Relaxed structures: SnGe3Si12

One point defect at a time was put into SnGe3Si12: Ge-on-Si antisite (site 5 of 12); Cu interstitial. The perfect cell has 32 atoms. Its lattice was held, and the atoms relaxed.

SnGe3Si12 (P1), relaxed in PBEsol:
32
Lattice="0 -7.8426 0 8.5322 -1.9607 -0.0027 0.4458 1.9607 10.1703" pbc="T T T"
Si 2.697 -7.842 0.644
Si 2.697 -3.921 0.644
Si 3.999 -5.882 0.962
Si 3.999 -1.96 0.962
Si 8.105 -7.844 1.834
Si 8.105 -3.922 1.834
Si 0.886 -3.922 2.168
Si 0.886 -0.001 2.168
Si 4.975 -5.883 3.092
Si 4.975 -1.962 3.092
Si 6.273 -7.844 3.309
Si 6.273 -3.922 3.309
Ge 1.845 -3.923 4.392
Ge 1.845 -0.002 4.392
Ge 3.249 -5.884 4.766
Ge 3.249 -1.962 4.766
Sn 7.148 -7.841 5.713
Sn 7.148 -3.92 5.713
Si 8.687 -5.881 6.063
Si 8.687 -1.959 6.063
Si 3.99 -5.882 7.076
Si 3.99 -1.96 7.076
Si 5.261 -3.921 7.451
Si 5.261 0.001 7.451
Ge 0.9 -3.92 8.322
Ge 0.9 0.001 8.322
Si 2.238 -5.88 8.645
Si 2.238 -1.959 8.645
Si 6.244 -3.921 9.593
Si 6.244 0 9.593
Si 7.573 -5.882 9.852
Si 7.573 -1.96 9.852

A neutral Ge-on-Si antisite (site 5 of 12) in SnGe3Si12 (P1), 32-atom cell, relaxed in PBEsol:
32
Lattice="0 -7.8426 0 8.5322 -1.9607 -0.0027 0.4458 1.9607 10.1703" pbc="T T T"
Si 2.726 -7.842 0.62
Si 2.697 -3.921 0.642
Si 4.006 -5.877 0.957
Si 4.006 -1.964 0.957
Si 8.083 -7.818 1.829
Si 8.083 -3.948 1.832
Si 0.884 -3.923 2.168
Ge 0.884 -0.002 2.169
Si 4.964 -5.883 3.095
Si 4.974 -1.962 3.091
Si 6.265 -7.839 3.312
Si 6.264 -3.927 3.314
Ge 1.84 -3.922 4.393
Ge 1.857 -0.004 4.429
Ge 3.247 -5.878 4.771
Ge 3.254 -1.968 4.771
Sn 7.149 -7.841 5.712
Sn 7.147 -3.92 5.714
Si 8.685 -5.879 6.065
Si 8.683 -1.96 6.075
Si 3.995 -5.88 7.072
Si 3.994 -1.962 7.077
Si 5.263 0 7.449
Si 5.262 -3.921 7.45
Ge 0.902 -3.92 8.323
Ge 0.904 0.002 8.329
Si 2.243 -5.88 8.637
Si 2.24 -1.96 8.644
Si 6.245 -3.918 9.585
Si 6.249 -0.002 9.589
Si 7.57 -5.878 9.846
Si 7.574 -1.964 9.848

A neutral Cu interstitial in SnGe3Si12 (P1), 32-atom cell, relaxed in PBEsol:
33
Lattice="0 -7.8426 0 8.5322 -1.9607 -0.0027 0.4458 1.9607 10.1703" pbc="T T T"
Si 2.704 -7.845 0.641
Si 2.706 -3.916 0.654
Si 3.984 -5.882 0.956
Si 3.995 -1.958 0.961
Si 8.117 -7.841 1.839
Si 8.119 -3.923 1.848
Si 0.891 -3.922 2.169
Si 0.888 0.001 2.155
Si 4.974 -5.89 3.076
Si 4.976 -1.956 3.085
Si 6.269 -7.846 3.287
Si 6.258 -3.921 3.282
Ge 1.861 -3.918 4.387
Ge 1.852 -0.011 4.371
Ge 3.245 -5.89 4.742
Ge 3.269 -1.96 4.773
Sn 7.153 -7.795 5.685
Sn 7.151 -3.968 5.678
Si 8.735 -5.88 6.086
Si 8.689 -1.96 6.056
Si 3.949 -5.882 7.053
Si 4.007 -1.96 7.086
Si 5.24 -3.96 7.461
Si 5.244 0.039 7.463
Cu 6.643 -1.967 7.579
Ge 0.923 -0.004 8.325
Ge 0.905 -3.913 8.35
Si 2.231 -5.871 8.653
Si 2.256 -1.967 8.66
Si 6.242 -3.933 9.605
Si 6.251 0.016 9.607
Si 7.571 -5.873 9.868
Si 7.57 -1.965 9.869
